Relaxed structures: BaAu5

In BaAu5, every Au atom was replaced by Pd or Ag. Each began in the structure of BaAu5, and the atoms and the lattice relaxed within its symmetry.

BaAu5 (P6/mmm), relaxed in r2SCAN (VASP):
{"group": "P6/mmm", "cell": {"a": 5.817, "c": 4.558}, "sites": [["Au", "2c", "1/3", "2/3", 0], ["Au", "3g", 0, 0.5, 0.5], ["Ba", "1a", 0, 0, 0]]}

BaAg5 (P6/mmm), relaxed in r2SCAN (VASP):
{"group": "P6/mmm", "cell": {"a": 5.857, "c": 4.584}, "sites": [["Ag", "2c", "1/3", "2/3", 0], ["Ag", "3g", 0, 0.5, 0.5], ["Ba", "1a", 0, 0, 0]]}

BaPd5 (P6/mmm), held on the lattice of BaAu5, relaxed in r2SCAN (VASP):
{"group": "P6/mmm", "cell": {"a": 5.817, "c": 4.558}, "sites": [["Ba", "1a", 0, 0, 0], ["Pd", "2c", "1/3", "2/3", 0], ["Pd", "3g", 0, 0.5, 0.5]]}

BaPd5 (P6/mmm), held on the lattice of BaAu5, relaxed in PBEsol (VASP):
{"group": "P6/mmm", "cell": {"a": 5.695, "c": 4.558}, "sites": [["Ba", "1a", 0, 0, 0], ["Pd", "2c", "1/3", "2/3", 0], ["Pd", "3g", 0, 0.5, 0.5]]}
